CaGeTe2 (P4/mmm)

This crystal was derived from CaSnTe2 (P4/mmm) by replacing Sn by Ge.

How was it computed?
VASP relaxed the cell in HSE06, with PBE PAW potentials (Ca_sv, Ge_d, Te_GW), a 500 eV cutoff, Gaussian smearing of 0.02 eV, 25% exact exchange screened at 0.2 1/Å, and energies, forces and stresses corrected to twice the k-points along each axis by r2SCAN's change. That geometry also served for r2SCAN+SOC (VASP). A copy was also relaxed with r2SCAN (VASP).

Computing times, on virtual CPUs of a shared Intel Xeon server
Method | k-points | One run
HSE06 (VASP) | 5×5×4 | 6.4 min on 16 CPUs
r2SCAN (VASP) | 7×7×5 | 97 s on 1 CPU
r2SCAN+SOC (VASP) | 7×7×5 | 14 min on 1 CPU
MS-PBEl (VASP) | 7×7×5 | 2.4 min on 1 CPU
ωB97X (VASP) | 4×4×3 | 5.2 min on 4 CPUs
RPA@r2SCAN (VASP) | n/a | 70 min on 16 CPUs
One run is the wall time to compute the 4-atom cell from scratch, at fixed geometry with those k-points, plus any analysis of its bands, orbitals and charges, which differs between methods. Semilocal runs correct the energies, forces and stresses of HSE06 (VASP) for a coarse k-mesh, and a single run's time leaves them out. The RPA's time for a cell covers about twenty starts of its program, on the primitive cell and several k-meshes, which count as one run.

A machine-learned potential finds that this structure, once disturbed, distorts and gains at least 31 meV per atom.

Where are the atoms?
The crystal is tetragonal (P4/mmm). Its primitive cell in extended XYZ format, in Å:
4
Lattice="4.3751 0 0 0 4.3751 0 0 0 6.2069" pbc="T T T"
Ca 0 0 0
Ge 2.188 2.188 3.103
Te 0 0 3.103
Te 2.188 2.188 0

Ca has 6 Te at 3.09 to 3.10 Å; Ge has 6 Te at 3.09 to 3.10 Å.

What does the calculation predict?
Property | HSE06 | r2SCAN | r2SCAN+SOC
Band gap (eV) | 1.07 | 0.79 | 0.67
Formation energy (eV/atom) | −0.879 | −0.908 | n/a
Volume per atom (Å³) | 29.70 | 29.91 | n/a
Harmonic-mean electron mass (m_e) | n/a | 0.088 | n/a
Harmonic-mean hole mass (m_e) | n/a | 0.09 | n/a

ωB97X typically makes a semiconductor's gap 4.2 eV too wide. The hybrid ωB97X in the program VASP disagrees on the band gap, giving 4.54 eV.

What is known of its stability?
At 0 K, PBEsol in the program VASP finds it unstable, with imaginary vibration at the zone centre (down to 100i cm⁻¹). The RPA's numerical error is about 5 meV per atom in a crystal with a clear gap and 15 in one without, or at times three times that, so it doesn't resolve smaller differences. In RPA@r2SCAN (VASP), at the HSE06 geometry, this crystal's formation energy from the elements is −0.858 eV/atom.